MgTa4InC2 (P-6m2)

MgTa4InC2 was derived from MgZr4InC2 (P-6m2) by replacing Zr by Ta.

Method
VASP relaxed the cell in r2SCAN, with PBE PAW potentials (C, Mg, In_d, Ta_pv), a 520 eV cutoff, Gaussian smearing of 0.1 eV. That geometry also served for the hybrid HSE06 (VASP). A copy was also relaxed with the machine-learned potential PET-OMat-S.

Computing times, on virtual CPUs of a shared Intel Xeon server
Method | k-points | One run
r2SCAN (VASP) | 14×14×3 | not given
r2SCAN (GPAW) | 14×14×3 | 3.9 min on 6 CPUs
TPSS (VASP) | 14×14×3 | not given
v2-sregTM (VASP) | 14×14×3 | not given
HSE06 (VASP) | 12×12×2 | not given
PET-OMat-S | n/a | under 1 s on 1 CPU
One run is the wall time to compute the 8-atom cell from scratch, at fixed geometry with those k-points, plus any analysis of its bands, orbitals and charges, which differs between methods. HSE06 (VASP) takes its exact exchange from every second k-point along each axis.

The formation energy's elemental references include diamond-cubic C. HSE06 tends to make a metal's bands too wide and its moments too large, so a GGA is often nearer to measurement. The density of states is a broadened average over interpolated bands, and can be 20% or more from the value at the Fermi level itself.

Properties
Property | r2SCAN | HSE06 | PET-OMat-S
Formation energy (eV/atom) | −0.429 | n/a | −0.367
Volume per atom (Å³) | 15.60 | n/a | 15.93
Bulk modulus (GPa) | n/a | n/a | 140
Density of states at E_F (states/eV per atom) | 0.39 | 0.30 | n/a

It has no band gap in r2SCAN, and the states at the Fermi level are mainly Ta d. It has none in HSE06 either.

Stability
At 0 K, PET-OMat-S finds no imaginary vibration in a supercell of 32 atoms.

Structure
The crystal is hexagonal (P-6m2). Its primitive cell in POSCAR format:
MgTa4InC2
1.0
3.1312 0 0
-1.5656 2.7117 0
0 0 14.6954
C Mg Ta In
2 1 4 1
Direct
0.6667 0.3333 0.2514
0.6667 0.3333 0.7486
0 0 0
0 0 0.3352
0 0 0.6648
0.3333 0.6667 0.1699
0.3333 0.6667 0.8301
0.3333 0.6667 0.5